Crystal record: V3Mo4 (R-3)

The starting structure is a calculated one from the Alexandria database (agm003289575).

We optimised the atoms and lattice with plane-wave r2SCAN in VASP, keeping the symmetry. For comparison we relaxed it with PBEsol (VASP) and the machine-learned potential PET-OMAD-S.

Computing times, on virtual CPUs of a shared Intel Xeon server
Method | k-points | One run
r2SCAN (VASP) | 7×7×7 | not given
r2SCAN (GPAW) | 7×7×7 | 18 min on 8 CPUs
PBEsol (VASP) | 7×7×7 | not given
OFR2 (VASP) | 7×7×7 | not given
PET-OMAD-S | n/a | under 1 s on 1 CPU
One run is the wall time to compute the 14-atom cell from scratch, at fixed geometry with those k-points, plus any analysis of its bands, orbitals and charges, which differs between methods.

The density of states is a broadened average over interpolated bands, and can be 20% or more from the value at the Fermi level itself.

The crystal is trigonal (R-3). Its primitive cell in extended XYZ format, in Å:
14
Lattice="5.7515 3.3206 1.7768 -5.7515 3.3206 1.7768 0 -6.6412 1.7768" pbc="T T T"
V -3.277 -2.841 2.673
V 3.277 2.841 2.657
V -0.821 4.259 2.673
V 0.821 -4.259 2.657
V 4.099 -1.418 2.673
V -4.099 1.418 2.657
Mo 0 0 0
Mo 0 0 2.665
Mo 2.478 0.476 1.772
Mo -2.478 -0.476 3.559
Mo -0.827 -2.384 1.772
Mo 0.827 2.384 3.559
Mo -1.651 1.908 1.772
Mo 1.651 -1.908 3.559

Method | Formation energy (eV/atom) | Volume per atom (Å³) | Bulk modulus (GPa) | Density of states within 0.4 eV of E_F (states/eV per atom)
r2SCAN | −0.131 | 14.54 | n/a | 0.71
PBEsol | −0.126 | 14.22 | n/a | 0.71
PET-OMAD-S | −0.125 | 14.21 | 223 | n/a

It has no band gap in r2SCAN, and the states at the Fermi level are mainly V d and Mo d.

At 0 K, PET-OMAD-S finds no imaginary vibration at the zone centre.